Relaxed structures: TaNbMoP3

Biaxial strain was applied to TaNbMoP3 in the (10-10) plane. Positive strain is tensile. The atoms and the rest of the lattice relaxed, so that the only stress is the imposed one.

TaNbMoP3 (R3), -1.6% biaxial strain in the (10-10) plane, relaxed in PBEsol (VASP):
6
Lattice="0.0001 -3.213 3.3144 -2.7802 -3.213 -1.6573 2.7801 -3.213 -1.6571" pbc="T T T"
P 0.894 -4.819 -1.657
Nb -2.768 -3.223 -1.658
Mo 0.008 -6.427 -0.001
P -1.853 -4.82 0.02
Ta 0.012 -3.202 0.002
P 0.927 -4.819 1.637

TaNbMoP3 (R3), -0.8% biaxial strain in the (10-10) plane, relaxed in PBEsol (VASP):
6
Lattice="0 -3.2391 3.2874 -2.8027 -3.2391 -1.6437 2.8027 -3.2391 -1.6436" pbc="T T T"
P 0.907 -4.858 -1.643
Mo 0.004 -6.48 -0.001
P -1.862 -4.859 0.019
Ta 0.006 -3.228 0.001
Nb 0.006 -0.01 -0.001
P 0.939 -4.859 1.624

TaNbMoP3 (R3), +0.8% biaxial strain in the (10-10) plane, relaxed in PBEsol (VASP):
6
Lattice="0 -3.2913 3.2397 -2.8479 -3.2914 -1.6199 2.8479 -3.2914 -1.6199" pbc="T T T"
P 0.933 -4.937 -1.619
Mo -0.003 -6.585 0
P -1.883 -4.936 0.017
Ta -0.005 -3.28 -0.001
Nb -0.005 -0.01 0.001
P 0.963 -4.937 1.601

TaNbMoP3 (R3), +1.6% biaxial strain in the (10-10) plane, relaxed in PBEsol (VASP):
6
Lattice="0 -3.3173 3.2188 -2.8705 -3.3175 -1.6097 2.8705 -3.3175 -1.6097" pbc="T T T"
P 0.945 -4.977 -1.608
Nb 2.861 -3.327 -1.608
Mo -0.006 -6.638 0.001
P -1.893 -4.975 0.016
Ta -0.01 -3.306 -0.002
P 0.974 -4.976 1.591

TaNbMoP3 (R3), +1.6% biaxial strain in the (10-10) plane, other dimensions held, relaxed in PBEsol (VASP):
6
Lattice="0 -3.3175 3.2624 -2.8705 -3.3175 -1.6312 2.8705 -3.3175 -1.6312" pbc="T T T"
P 0.941 -4.976 -1.629
Mo -0.003 -6.638 0.001
P -1.897 -4.976 0.016
Ta -0.005 -3.306 -0.001
Nb -0.005 -0.009 0.001
P 0.97 -4.976 1.613
